RbNaLi2Cl6 (Pmm2)

RbNaLi2Cl6 was derived from KNaLi2Cl6 (Pmm2; itself made from KAgCl3 by substitution) by replacing K by Rb.

We optimised the atoms and lattice with plane-wave PBEsol in GPAW, keeping the symmetry. For comparison we relaxed it with the machine-learned potential PET-OMAD-S.

Computing times, on virtual CPUs of a shared server
Method | k-points | One run
PBEsol (GPAW) | 8×3×7 | 3.1 min on 4 CPUs
PET-OMAD-S | n/a | under 1 s on 1 CPU
One run is the wall time to compute the 10-atom cell from scratch, at fixed geometry with those k-points, plus any analysis of its bands, orbitals and charges, which differs between methods.

A machine-learned potential finds that this structure, once disturbed, distorts and gains at least 12 meV per atom.

Property | PBEsol | PET-OMAD-S
Formation energy (eV/atom) | −1.333 | −1.315
Volume per atom (Å³) | 23.20 | 23.39

It has no band gap in PBEsol.

At 0 K, PET-OMAD-S finds it unstable, with imaginary vibration at the zone centre (down to 284i cm⁻¹).

The crystal is orthorhombic (Pmm2). Its primitive cell in POSCAR format:
RbNaLi2Cl6
1.0
0 4.8412 0
0 0 10.2871
4.6585 0 0
Li Na Cl Rb
2 1 6 1
Direct
0 0.7288 0.5204
0 0.2712 0.5204
0.5 0 0.8649
0 0 0.5091
0 0.8449 0.0326
0.5 0.7518 0.5541
0 0.5 0.5126
0 0.1551 0.0326
0.5 0.2482 0.5541
0.5 0.5 0.0232

Rb has 8 Cl at 3.33 to 3.58 Å; Na has 8 Cl at 2.93 to 3.00 Å; Li has 6 Cl at 2.35 to 2.79 Å.